Relaxed structures: AuTaBr6

Hydrostatic pressure was applied to AuTaBr6. The atoms and the lattice relaxed at each pressure.

AuTaBr6 (R-3), unstable to distortion according to a learned potential, relaxed in HSE06 (VASP):
{"group": "R-3", "cell": {"a": 6.737, "c": 18.303}, "sites": [["Au", "3a", 0, 0, 0], ["Br", "18f", 0.0059, 0.3089, 0.4213], ["Ta", "3b", 0, 0, 0.5]]}

AuTaBr6 (R-3), at 2 GPa, relaxed in HSE06 (VASP):
{"group": "R-3", "cell": {"a": 6.505, "c": 17.937}, "sites": [["Au", "3a", 0, 0, 0], ["Br", "18f", 0.0071, 0.6448, 0.087], ["Ta", "3b", 0, 0, 0.5]]}

AuTaBr6 (R-3), at 2 GPa, relaxed in PBEsol (VASP):
{"group": "R-3", "cell": {"a": 6.363, "c": 17.596}, "sites": [["Au", "3a", 0, 0, 0], ["Br", "18f", 0.0028, 0.3601, 0.9143], ["Ta", "3b", 0, 0, 0.5]]}

AuTaBr6 (R-3), at 2 GPa, relaxed in r2SCAN (VASP):
{"group": "R-3", "cell": {"a": 6.467, "c": 17.9}, "sites": [["Au", "3a", 0, 0, 0], ["Br", "18f", 0.0032, 0.6437, 0.0865], ["Ta", "3b", 0, 0, 0.5]]}

AuTaBr6 (R-3), at 4 GPa, relaxed in HSE06 (VASP):
{"group": "R-3", "cell": {"a": 6.385, "c": 17.645}, "sites": [["Au", "3a", 0, 0, 0], ["Br", "18f", 0.0011, 0.3623, 0.9136], ["Ta", "3b", 0, 0, 0.5]]}

AuTaBr6 (R-3), at 4 GPa, relaxed in PBEsol (VASP):
{"group": "R-3", "cell": {"a": 6.272, "c": 17.337}, "sites": [["Au", "3a", 0, 0, 0], ["Br", "18f", 0.0092, 0.6434, 0.9148], ["Ta", "3b", 0, 0, 0.5]]}

AuTaBr6 (R-3), at 4 GPa, relaxed in r2SCAN (VASP):
{"group": "R-3", "cell": {"a": 6.365, "c": 17.633}, "sites": [["Au", "3a", 0, 0, 0], ["Br", "18f", 0.0036, 0.3622, 0.914], ["Ta", "3b", 0, 0, 0.5]]}

AuTaBr6 (R-3), at 8 GPa, relaxed in HSE06 (VASP):
{"group": "R-3", "cell": {"a": 6.237, "c": 17.178}, "sites": [["Au", "3a", 0, 0, 0], ["Br", "18f", 0.0109, 0.6407, 0.9144], ["Ta", "3b", 0, 0, 0.5]]}

AuTaBr6 (R-3), at 8 GPa, relaxed in PBEsol (VASP):
{"group": "R-3", "cell": {"a": 6.152, "c": 16.91}, "sites": [["Au", "3a", 0, 0, 0], ["Br", "18f", 0.0173, 0.3728, 0.9153], ["Ta", "3b", 0, 0, 0.5]]}

AuTaBr6 (R-3), at 8 GPa, relaxed in r2SCAN (VASP):
{"group": "R-3", "cell": {"a": 6.232, "c": 17.202}, "sites": [["Au", "3a", 0, 0, 0], ["Br", "18f", 0.012, 0.6431, 0.9147], ["Ta", "3b", 0, 0, 0.5]]}
